Crystal record: RbLiHgO2 (I4mm)

The starting structure is that of Rb2HgO2 (I4/mmm), with half of the Rb replaced by Li in one ordered arrangement.

We optimised the atoms and lattice with plane-wave PBE in VASP, keeping the symmetry. We then ran the hybrid HSE06@PBE (GPAW) and SCAN (GPAW) on the result. For comparison we relaxed it with the machine-learned potential SevenNet-l3i5.

Computing times, on virtual CPUs of a shared server
Method | k-points | One run
PBE (VASP) | 8×8×8 | not given
SCAN (GPAW) | 8×8×8 | 6.6 min on 6 CPUs
HSE06@PBE (GPAW) | 5×5×5 | 8.1 min on 4 CPUs
SevenNet-l3i5 | n/a | under 1 s on 1 CPU
One run is the wall time to compute the 5-atom cell from scratch, at fixed geometry with those k-points, plus any analysis of its bands, orbitals and charges, which differs between methods.

A machine-learned potential finds that this structure, once disturbed, distorts and gains at least 196 meV per atom. Spin-orbit coupling is left out of the properties listed below, though the crystal holds Hg.

The crystal is tetragonal (I4mm). Its primitive cell in POSCAR format:
RbLiHgO2
1.0
0 -4.1022 0
-4.1022 0 0
2.0511 -2.0511 -6.584
Li O Rb Hg
1 2 1 1
Direct
0.301 0.699 0.3979
0.86 0.14 0.2801
0.1631 0.8369 0.6737
0.6664 0.3336 0.6672
0.0095 0.9905 0.9811

Rb has 5 O at 2.55 to 2.90 Å.

At 0 K, PBE finds it unstable, with imaginary vibration at the zone centre (down to 190i cm⁻¹).

Band gap (eV): PBE gives 2.04, HSE06@PBE gives 3.50, SCAN gives 2.44
Formation energy (eV/atom): PBE gives −0.939, SevenNet-l3i5 gives −0.927
Volume per atom (Å³): PBE gives 22.16, SevenNet-l3i5 gives 21.64
Harmonic-mean electron mass (m_e): PBE gives 0.779, SCAN gives 0.803
Highest TO phonon at Γ (cm⁻¹): PBE gives 653, SevenNet-l3i5 gives 651

In PBE the gap is indirect; the valence edge is mainly O p.